Relaxed structures: Ni3ZnN

In Ni3ZnN, one N atom in 8 was replaced by B or O. All runs used one cell of 40 atoms, in which the atoms and the lattice relaxed.

Ni3ZnN (Pm-3m), relaxed in r2SCAN (VASP):
{"group": "Pm-3m", "cell": {"a": 3.73}, "sites": [["N", "1b", 0.5, 0.5, 0.5], ["Ni", "3c", 0, 0.5, 0.5], ["Zn", "1a", 0, 0, 0]]}

B substituting for N in Ni3ZnN (Pm-3m), 1 in 8, relaxed in r2SCAN (VASP):
{"group": "Pm-3m", "cell": {"a": 7.472}, "sites": [["B", "1a", 0, 0, 0], ["N", "1b", 0.5, 0.5, 0.5], ["N", "3c", 0, 0.5, 0.5], ["N", "3d", 0, 0, 0.5], ["Ni", "6e", 0, 0, 0.2533], ["Ni", "6f", 0.2499, 0.5, 0.5], ["Ni", "12h", 0, 0.2499, 0.5], ["Zn", "8g", 0.2487, 0.2487, 0.2487]]}

B substituting for N in Ni3ZnN (Pm-3m), 1 in 8, relaxed in PBEsol (VASP):
{"group": "Pm-3m", "cell": {"a": 7.44}, "sites": [["B", "1a", 0, 0, 0], ["N", "1b", 0.5, 0.5, 0.5], ["N", "3c", 0, 0.5, 0.5], ["N", "3d", 0, 0, 0.5], ["Ni", "6e", 0, 0, 0.2538], ["Ni", "6f", 0.25, 0.5, 0.5], ["Ni", "12h", 0, 0.2501, 0.5], ["Zn", "8g", 0.2485, 0.2485, 0.2485]]}

O substituting for N in Ni3ZnN (Pm-3m), 1 in 8, relaxed in r2SCAN (VASP):
{"group": "Pm-3m", "cell": {"a": 7.472}, "sites": [["N", "1b", 0.5, 0.5, 0.5], ["N", "3c", 0, 0.5, 0.5], ["N", "3d", 0, 0, 0.5], ["Ni", "6e", 0, 0, 0.2551], ["Ni", "6f", 0.2502, 0.5, 0.5], ["Ni", "12h", 0, 0.2505, 0.5], ["O", "1a", 0, 0, 0], ["Zn", "8g", 0.2501, 0.2501, 0.2501]]}

O substituting for N in Ni3ZnN (Pm-3m), 1 in 8, relaxed in PBEsol (VASP):
{"group": "Pm-3m", "cell": {"a": 7.437}, "sites": [["N", "1b", 0.5, 0.5, 0.5], ["N", "3c", 0, 0.5, 0.5], ["N", "3d", 0, 0, 0.5], ["Ni", "6e", 0, 0, 0.2554], ["Ni", "6f", 0.2502, 0.5, 0.5], ["Ni", "12h", 0, 0.2505, 0.5], ["O", "1a", 0, 0, 0], ["Zn", "8g", 0.2501, 0.2501, 0.2501]]}
